Relaxed structures: Pd3Te4

The amount of S in Pd3Te4 was varied, by putting it in place of one Te atom in cells of 56 and 14 atoms. In each cell the atoms and the lattice relaxed.

Pd3Te4 (Fd-3m), relaxed in PBEsol (our DFT code):
{"group": "Fd-3m", "origin": 2, "cell": {"a": 11.137}, "sites": [["Pd", "8a", 0.125, 0.125, 0.125], ["Pd", "16d", 0, 0, 0.5], ["Te", "32e", 0.0097, 0.0097, 0.7403]]}

Pd3Te4 (Fd-3m), relaxed in LDA (VASP):
{"group": "Fd-3m", "origin": 2, "cell": {"a": 11.063}, "sites": [["Pd", "8a", 0.125, 0.125, 0.125], ["Pd", "16d", 0, 0, 0.5], ["Te", "32e", 0.0095, 0.0095, 0.7405]]}

Pd3Te4 (Fd-3m), relaxed in HSE06 (our DFT code):
{"group": "Fd-3m", "origin": 2, "cell": {"a": 11.188}, "sites": [["Pd", "8a", 0.125, 0.125, 0.125], ["Pd", "16d", 0, 0, 0.5], ["Te", "32e", 0.0107, 0.0107, 0.7393]]}

Pd3Te4 (Fd-3m), relaxed in HSE12s (our DFT code):
{"group": "Fd-3m", "origin": 2, "cell": {"a": 11.176}, "sites": [["Pd", "8a", 0.125, 0.125, 0.125], ["Pd", "16d", 0, 0, 0.5], ["Te", "32e", 0.0107, 0.0107, 0.7392]]}

S substituting for Te in Pd3Te4 (Fd-3m), 3.12% S, relaxed in r2SCAN (our DFT code):
{"group": "R3m", "cell": {"a": 15.837, "c": 19.473}, "sites": [["Pd", "3a", 0, 0, 0.2327], ["Pd", "3a", 0, 0, 0.5006], ["Pd", "3a", 0, 0, 0.8746], ["Pd", "9b", 0.0012, 0.5006, 0.5026], ["Pd", "9b", 0.0018, 0.5009, 0.8754], ["Pd", "9b", 0.0798, 0.1596, 0.0448], ["Pd", "9b", 0.1667, 0.3334, 0.5828], ["Pd", "9b", 0.1672, 0.0836, 0.708], ["Pd", "18c", 0.0842, 0.4163, 0.0416], ["S", "3a", 0, 0, 0.1098], ["Te", "3a", 0, 0, 0.6347], ["Te", "9b", 0.0016, 0.5008, 0.1147], ["Te", "9b", 0.0061, 0.5031, 0.6372], ["Te", "9b", 0.0769, 0.1538, 0.7881], ["Te", "9b", 0.0873, 0.1746, 0.2933], ["Te", "9b", 0.1537, 0.0768, 0.9617], ["Te", "9b", 0.1802, 0.0901, 0.4562], ["Te", "18c", 0.0114, 0.254, 0.1224], ["Te", "18c", 0.089, 0.4091, 0.2948]]}

S substituting for Te in Pd3Te4 (Fd-3m), 3.12% S, relaxed in PBEsol (our DFT code):
{"group": "R3m", "cell": {"a": 15.678, "c": 19.278}, "sites": [["Pd", "3a", 0, 0, 0.2319], ["Pd", "3a", 0, 0, 0.5005], ["Pd", "3a", 0, 0, 0.8746], ["Pd", "9b", 0.0014, 0.5007, 0.5026], ["Pd", "9b", 0.0019, 0.5009, 0.8754], ["Pd", "9b", 0.0794, 0.1588, 0.0453], ["Pd", "9b", 0.1667, 0.3334, 0.5829], ["Pd", "9b", 0.1673, 0.0837, 0.708], ["Pd", "18c", 0.0844, 0.4164, 0.0415], ["S", "3a", 0, 0, 0.1096], ["Te", "3a", 0, 0, 0.6348], ["Te", "9b", 0.0019, 0.5009, 0.1146], ["Te", "9b", 0.0068, 0.5034, 0.6374], ["Te", "9b", 0.0768, 0.1536, 0.788], ["Te", "9b", 0.0872, 0.1745, 0.2934], ["Te", "9b", 0.1535, 0.0768, 0.9617], ["Te", "9b", 0.1804, 0.0902, 0.4562], ["Te", "18c", 0.0116, 0.2543, 0.1223], ["Te", "18c", 0.0891, 0.4089, 0.2948]]}

S substituting for Te in Pd3Te4 (Fd-3m), 3.12% S, relaxed in HSE06 (our DFT code):
{"group": "R3m", "cell": {"a": 15.737, "c": 19.405}, "sites": [["Pd", "3a", 0, 0, 0.233], ["Pd", "3a", 0, 0, 0.5008], ["Pd", "3a", 0, 0, 0.8743], ["Pd", "9b", 0.0015, 0.5008, 0.5029], ["Pd", "9b", 0.0021, 0.5011, 0.8754], ["Pd", "9b", 0.0796, 0.1593, 0.0447], ["Pd", "9b", 0.1667, 0.3335, 0.5826], ["Pd", "9b", 0.1673, 0.0836, 0.708], ["Pd", "18c", 0.0842, 0.4162, 0.0417], ["S", "3a", 0, 0, 0.1087], ["Te", "3a", 0, 0, 0.6356], ["Te", "9b", 0.0016, 0.5008, 0.1138], ["Te", "9b", 0.0067, 0.5033, 0.6382], ["Te", "9b", 0.0763, 0.1526, 0.7876], ["Te", "9b", 0.0879, 0.1757, 0.2938], ["Te", "9b", 0.1525, 0.0762, 0.9617], ["Te", "9b", 0.1816, 0.0908, 0.4561], ["Te", "18c", 0.0125, 0.2544, 0.1222], ["Te", "18c", 0.0895, 0.4083, 0.295]]}

S substituting for Te in Pd3Te4 (Fd-3m), 12.5% S, relaxed in r2SCAN (our DFT code):
14
Lattice="0.1172 5.6074 5.6074 5.6074 0.1172 5.6074 5.6074 5.6074 0.1172" pbc="T T T"
Pd 1.404 1.404 1.404
Pd 4.22 4.22 1.384
Te 4.049 4.049 4.049
Pd 4.22 1.384 4.22
Pd 1.384 4.22 4.22
Te 7.125 7.125 4.203
Pd 5.555 5.555 5.555
Te 9.931 7.049 7.049
Te 7.049 9.931 7.049
Te 7.125 4.203 7.125
Te 4.203 7.125 7.125
Pd 8.727 8.727 8.727
Te 7.049 7.049 9.931
S 10.116 10.116 10.116

S substituting for Te in Pd3Te4 (Fd-3m), 12.5% S, relaxed in PBEsol (our DFT code):
14
Lattice="0.1309 5.5566 5.5566 5.5566 0.1309 5.5566 5.5566 5.5566 0.1309" pbc="T T T"
Pd 1.391 1.391 1.391
Pd 4.184 4.184 1.37
Te 4.014 4.014 4.014
Pd 4.184 1.37 4.184
Pd 1.37 4.184 4.184
Te 7.066 7.066 4.177
Pd 5.505 5.505 5.505
Te 9.843 7.002 7.002
Te 7.002 9.843 7.002
Te 7.066 4.177 7.066
Te 4.177 7.066 7.066
Pd 8.674 8.674 8.674
Te 7.002 7.002 9.843
S 10.041 10.041 10.041

S substituting for Te in Pd3Te4 (Fd-3m), 12.5% S, relaxed in LDA (VASP):
14
Lattice="0.1238 5.5169 5.5169 5.5169 0.1238 5.5169 5.5169 5.5169 0.1238" pbc="T T T"
Pd 1.379 1.379 1.379
Pd 4.153 4.153 1.357
Te 3.988 3.988 3.988
Te 7.012 7.012 4.143
Pd 4.153 1.357 4.153
Pd 1.357 4.153 4.153
Pd 5.466 5.466 5.466
Te 9.767 6.947 6.947
Te 6.947 9.767 6.947
Te 7.012 4.143 7.012
Te 4.143 7.012 7.012
Pd 8.605 8.605 8.605
Te 6.947 6.947 9.767
S 9.961 9.961 9.961

S substituting for Te in Pd3Te4 (Fd-3m), 12.5% S, relaxed in HSE06 (our DFT code):
14
Lattice="0.1285 5.5829 5.5829 5.5829 0.1285 5.5829 5.5829 5.5829 0.1285" pbc="T T T"
Pd 1.401 1.401 1.401
Pd 4.204 4.204 1.384
Te 4.021 4.021 4.021
Pd 4.204 1.384 4.204
Pd 1.384 4.204 4.204
Te 7.106 7.106 4.186
Pd 5.529 5.529 5.529
Te 9.907 7.022 7.022
Te 7.022 9.907 7.022
Te 7.106 4.186 7.106
Te 4.186 7.106 7.106
Pd 8.695 8.695 8.695
Te 7.022 7.022 9.907
S 10.098 10.098 10.098

S substituting for Te in Pd3Te4 (Fd-3m), 12.5% S, relaxed in HSE12s (our DFT code):
14
Lattice="0.1396 5.582 5.582 5.582 0.1396 5.582 5.582 5.582 0.1396" pbc="T T T"
Pd 1.402 1.402 1.402
Pd 4.205 4.205 1.39
Te 4.02 4.02 4.02
Pd 4.205 1.39 4.205
Pd 1.39 4.205 4.205
Te 7.108 7.108 4.195
Pd 5.53 5.53 5.53
Te 9.91 7.032 7.032
Te 7.032 9.91 7.032
Te 7.108 4.195 7.108
Te 4.195 7.108 7.108
Pd 8.704 8.704 8.704
Te 7.032 7.032 9.91
S 10.112 10.112 10.112
